Crystal record: Au2Cu8Ge (C2/m)

The starting structure is a calculated one from the Alexandria database (agm005924474).

We optimised the atoms and lattice with plane-wave r2SCAN in our DFT code, keeping the symmetry. We then ran the hybrid HSE06 (our DFT code) on the result. For comparison we relaxed it with PBEsol (our DFT code) and the machine-learned potential MACE-MPA-0.

Computing times, on virtual CPUs of a shared AMD EPYC server
Method | k-points | One run
r2SCAN (our DFT code) | 7×7×8 | 2.3 min on 2 CPUs
r2SCAN (VASP) | 7×7×8 | not given
PBEsol (our DFT code) | 7×7×8 | 1.8 min on 1 CPU
MS-B86bl (VASP) | 7×7×8 | not given
r2SCAN+SOC (our DFT code) | 7×7×8 | 95 s on 8 CPUs
HSE06 (our DFT code) | 7×7×8 | 1.9 min on 16 CPUs
HISS (our DFT code) | 7×7×8 | 1.7 min on 16 CPUs
MACE-MPA-0 | n/a | under 1 s on 1 CPU
One run is the wall time to compute the 11-atom cell from scratch, at fixed geometry with those k-points, plus any analysis of its bands, orbitals and charges, which differs between methods.

HSE06 tends to make a metal's bands too wide and its moments too large, so a GGA is often nearer to measurement. The density of states is a broadened average over interpolated bands, and can be 20% or more from the value at the Fermi level itself.

Formation energy (eV/atom): r2SCAN gives 0.043, PBEsol gives 0.033, MACE-MPA-0 gives 0.033
Volume per atom (Å³): r2SCAN gives 13.63, PBEsol gives 13.41, MACE-MPA-0 gives 14.27
Bulk modulus (GPa): PBEsol gives 148, MACE-MPA-0 gives 114
Density of states within 0.4 eV of E_F (states/eV per atom): r2SCAN gives 0.30, HSE06 gives 0.24, PBEsol gives 0.32
Shear modulus (GPa): PBEsol gives 38, MACE-MPA-0 gives 28
Debye temperature from elasticity (K): PBEsol gives 263, MACE-MPA-0 gives 229
Highest phonon at Γ (cm⁻¹): PBEsol gives 240, MACE-MPA-0 gives 216

It has no band gap in r2SCAN. It has none in HSE06 or HISS either.

At 0 K, PBEsol finds no imaginary vibration at the zone centre. In r2SCAN it is unstable against its elements.

The crystal is monoclinic, C2/m (No. 12), with a = 12.950 Å, b = 5.244 Å, c = 4.520 Å, β = 102.3°. Its sites are Cu 4g (0, 0.240, 0), 4i (0.1665, 0, 0.272), 8j (0.3377, 0.253, 0.224); Ge 2c (0, 0, 1/2); Au 4i (0.6623, 0, 0.279).